Relaxed structures: AgSn2Sb3

In AgSn2Sb3, one Sn atom in 12 (site 2 of 2) was replaced by Si, Ga or In. All runs used one cell of 36 atoms, in which the atoms and the lattice relaxed.

AgSn2Sb3 (Cc), relaxed in r2SCAN:
{"group": "Cc", "cell": {"a": 7.93, "b": 13.792, "c": 7.939, "beta": 109.23}, "sites": [["Ag", "4a", 0.0015, 0.0834, 0.0015], ["Sb", "4a", 0.3687, 0.0812, 0.1324], ["Sb", "4a", 0.3907, 0.2538, 0.6293], ["Sb", "4a", 0.4009, 0.4222, 0.1423], ["Sn", "4a", 0.0065, 0.25, 0.5134], ["Sn", "4a", 0.0259, 0.4183, 0.0151]]}

Si substituting for Sn (site 2 of 2) in AgSn2Sb3 (Cc), 1 in 12, relaxed in r2SCAN:
36
Lattice="-1.3445 -6.8689 -7.4647 -1.3452 6.8726 -7.468 10.4687 0.0013 -7.4041" pbc="T T T"
Sb 7.603 1.11 -19.628
Ag 6.425 -1.138 -18.663
Sb 6.324 -1.097 -15.969
Sb 2.657 1.089 -15.938
Sb 6.293 3.536 -15.783
Sn 5.158 -3.478 -14.99
Sn 1.091 -1.119 -15.013
Sn 8.958 -1.123 -15.002
Ag 9.058 -5.696 -14.858
Ag 5.213 1.174 -14.932
Sn 9.069 3.455 -14.936
Sb 5.278 5.755 -12.351
Sb 5.042 1.064 -12.245
Sb 1.152 3.493 -12.166
Sb 5.046 -3.362 -12.126
Sb 1.34 -1.106 -12.145
Sb 9.21 -1.119 -12.137
Sb 9.009 3.473 -12.057
Sn 3.732 -5.774 -11.341
Sn -0.06 -3.439 -11.285
Sn -0.222 1.139 -11.298
Sn 3.893 3.456 -11.329
Sn 7.767 -3.391 -11.208
Sn 7.647 1.087 -11.22
Ag 3.886 -1.114 -11.115
Sb 3.785 3.393 -8.45
Sb -0.207 5.822 -8.48
Sb -0.114 -3.488 -8.415
Sb 3.965 -1.069 -8.422
Sb 0.03 1.136 -8.441
Sb 7.813 0.958 -8.334
Sn 2.646 -3.431 -7.567
Si 6.391 -1.134 -7.526
Ag 2.621 1.122 -7.496
Sb 2.435 1.06 -4.804
Ag 1.291 -1.15 -3.701

Si substituting for Sn (site 2 of 2) in AgSn2Sb3 (Cc), 1 in 12, relaxed in PBEsol:
36
Lattice="-1.3197 -6.8158 -7.4052 -1.3222 6.8255 -7.4138 10.4172 0.0028 -7.3719" pbc="T T T"
Sb 7.579 1.073 -19.517
Ag 6.42 -1.138 -18.537
Sb 6.3 -1.047 -15.876
Sb 2.694 1.095 -15.821
Sb 6.283 3.512 -15.683
Sn 5.159 -3.434 -14.893
Sn 1.117 -1.094 -14.906
Sn 8.934 -1.096 -14.914
Ag 9.028 -5.629 -14.768
Ag 5.214 1.193 -14.834
Sn 9.045 3.444 -14.848
Sb 5.286 5.709 -12.269
Sb 5.017 1.025 -12.182
Sb 1.378 -1.103 -12.051
Sb 9.199 -1.115 -12.063
Sb 1.159 3.476 -12.076
Sb 5.031 -3.328 -12.042
Sb 8.965 3.455 -11.983
Sn 3.73 -5.738 -11.265
Sn 3.891 3.424 -11.26
Sn -0.036 -3.421 -11.205
Sn -0.198 1.122 -11.217
Sn 7.619 1.07 -11.156
Sn 7.745 -3.374 -11.147
Ag 3.887 -1.118 -11.036
Sb 3.945 -1.03 -8.374
Sb 0.073 1.14 -8.373
Sb 3.771 3.367 -8.395
Sb -0.205 5.817 -8.426
Sb -0.106 -3.464 -8.348
Sb 7.798 0.962 -8.283
Sn 2.644 -3.396 -7.517
Si 6.371 -1.116 -7.485
Ag 2.626 1.131 -7.443
Sb 2.41 1.018 -4.786
Ag 1.291 -1.157 -3.668

Ga substituting for Sn (site 2 of 2) in AgSn2Sb3 (Cc), 1 in 12, relaxed in r2SCAN:
36
Lattice="-1.3351 -6.8713 -7.4433 -1.3368 6.8785 -7.4496 10.5071 0.0022 -7.4035" pbc="T T T"
Sb 7.662 1.078 -19.623
Ag 6.457 -1.139 -18.609
Sb 6.375 -1.066 -15.917
Sb 2.679 1.122 -15.869
Sb 6.349 3.522 -15.767
Sn 5.228 -3.465 -14.976
Sn 1.118 -1.117 -14.998
Sn 9.015 -1.122 -14.964
Sn 9.099 3.445 -14.951
Ag 9.101 -5.703 -14.868
Ag 5.256 1.192 -14.902
Sb 5.296 5.762 -12.282
Sb 5.08 1.065 -12.21
Sb 5.1 -3.367 -12.099
Sb 1.356 -1.114 -12.135
Sb 9.244 -1.129 -12.102
Sb 1.183 3.495 -12.136
Sb 9.048 3.493 -12.072
Sn 3.783 -5.779 -11.285
Sn -0.048 -3.447 -11.27
Sn -0.2 1.134 -11.277
Sn 3.931 3.468 -11.286
Sn 7.825 -3.434 -11.182
Sn 7.703 1.11 -11.2
Ag 3.901 -1.125 -11.12
Sb -0.2 5.819 -8.474
Sb -0.116 -3.498 -8.396
Sb 3.932 -1.055 -8.431
Sb 0.048 1.135 -8.416
Sb 3.82 3.383 -8.409
Sb 7.863 1.003 -8.344
Sn 2.64 -3.396 -7.564
Ga 6.4 -1.113 -7.526
Ag 2.626 1.122 -7.476
Sb 2.47 1.05 -4.783
Ag 1.3 -1.157 -3.712

Ga substituting for Sn (site 2 of 2) in AgSn2Sb3 (Cc), 1 in 12, relaxed in PBEsol:
36
Lattice="-1.3215 -6.8162 -7.4066 -1.3214 6.8156 -7.4061 10.4388 -0.0001 -7.3719" pbc="T T T"
Sb 7.606 1.026 -19.538
Ag 6.425 -1.159 -18.51
Sb 6.328 -1.026 -15.854
Sb 2.696 1.114 -15.782
Sb 6.306 3.486 -15.683
Sn 5.205 -3.429 -14.905
Sn 1.116 -1.102 -14.92
Sn 8.96 -1.106 -14.889
Sn 9.046 3.418 -14.879
Ag 9.049 -5.639 -14.791
Ag 5.228 1.192 -14.817
Sb 5.04 1.017 -12.161
Sb 5.291 5.699 -12.22
Sb 1.377 -1.119 -12.071
Sb 1.178 3.458 -12.072
Sb 5.065 -3.34 -12.043
Sb 9.212 -1.134 -12.04
Sb 8.987 3.459 -12.014
Sn 3.762 -5.746 -11.229
Sn -0.04 -3.435 -11.211
Sn -0.195 1.105 -11.215
Sn 3.913 3.422 -11.225
Sn 7.776 -3.422 -11.129
Ag 3.881 -1.14 -11.061
Sn 7.656 1.084 -11.145
Sb -0.116 -3.473 -8.351
Sb 3.897 -1.013 -8.403
Sb 0.078 1.13 -8.368
Sb 3.795 3.35 -8.363
Sb -0.21 5.801 -8.441
Sb 7.836 0.995 -8.299
Sn 2.626 -3.359 -7.529
Ga 6.355 -1.094 -7.49
Ag 2.612 1.131 -7.428
Sb 2.442 1.005 -4.77
Ag 1.296 -1.17 -3.688

In substituting for Sn (site 2 of 2) in AgSn2Sb3 (Cc), 1 in 12, relaxed in r2SCAN:
36
Lattice="-1.3249 -6.8927 -7.4774 -1.3234 6.8899 -7.475 10.5707 -0.0002 -7.461" pbc="T T T"
Sb 7.763 1.047 -19.751
Ag 6.573 -1.159 -18.683
Sb 6.445 -1.054 -15.993
Sb 2.706 1.138 -15.911
Sb 6.474 3.415 -15.902
Sn 5.294 -3.451 -15.06
Sn 1.153 -1.128 -15.072
Sn 9.203 3.431 -15.065
Ag 9.22 -5.747 -14.964
Sn 9.088 -1.13 -15.044
Ag 5.286 1.165 -14.954
Sb 5.129 1.073 -12.261
Sb 5.176 -3.395 -12.174
Sb 1.388 -1.128 -12.206
Sb 9.312 -1.131 -12.177
Sb 1.211 3.496 -12.179
Sb 9.13 3.507 -12.186
Sb 5.343 5.77 -12.202
Sn 3.822 -5.778 -11.302
Sn -0.025 -3.456 -11.322
Sn 7.914 -3.473 -11.284
Sn -0.165 1.12 -11.327
Sn 7.776 1.134 -11.3
Sn 3.959 3.458 -11.297
Ag 3.952 -1.152 -11.225
Sb 3.804 -1.061 -8.536
Sb 0.075 1.117 -8.458
Sb 7.986 1.108 -8.453
Sb -0.172 5.815 -8.537
Sb -0.127 -3.514 -8.442
Sb 3.858 3.383 -8.421
Sn 2.616 -3.41 -7.59
In 6.423 -1.112 -7.581
Ag 2.633 1.144 -7.477
Sb 2.499 1.06 -4.786
Ag 1.313 -1.157 -3.75

In substituting for Sn (site 2 of 2) in AgSn2Sb3 (Cc), 1 in 12, relaxed in PBEsol:
36
Lattice="-1.3117 -6.8318 -7.4363 -1.311 6.8305 -7.4353 10.4984 -0.0001 -7.4259" pbc="T T T"
Sb 7.7 1.003 -19.661
Ag 6.535 -1.168 -18.578
Sb 6.395 -1.01 -15.923
Sb 2.717 1.139 -15.824
Sb 6.419 3.391 -15.817
Sn 5.265 -3.408 -14.982
Sn 1.146 -1.105 -14.992
Sn 9.029 -1.108 -14.964
Sn 9.139 3.412 -14.988
Ag 9.165 -5.675 -14.879
Ag 5.253 1.173 -14.869
Sb 5.085 1.027 -12.211
Sb 5.137 -3.362 -12.112
Sb 1.407 -1.125 -12.141
Sb 9.276 -1.131 -12.11
Sb 1.204 3.466 -12.116
Sb 9.063 3.478 -12.124
Sb 5.336 5.712 -12.145
Sn -0.018 -3.436 -11.263
Sn -0.163 1.099 -11.265
Sn 3.798 -5.739 -11.242
Sn 7.861 -3.454 -11.226
Ag 3.926 -1.161 -11.161
Sn 7.724 1.112 -11.241
Sn 3.938 3.416 -11.242
Sb 3.769 -1.011 -8.506
Sb -0.186 5.798 -8.504
Sb -0.126 -3.482 -8.396
Sb 0.101 1.118 -8.409
Sb 7.955 1.102 -8.405
Sb 3.83 3.354 -8.379
Sn 2.602 -3.366 -7.551
In 6.372 -1.085 -7.542
Ag 2.617 1.16 -7.43
Sb 2.47 1.014 -4.774
Ag 1.307 -1.169 -3.723
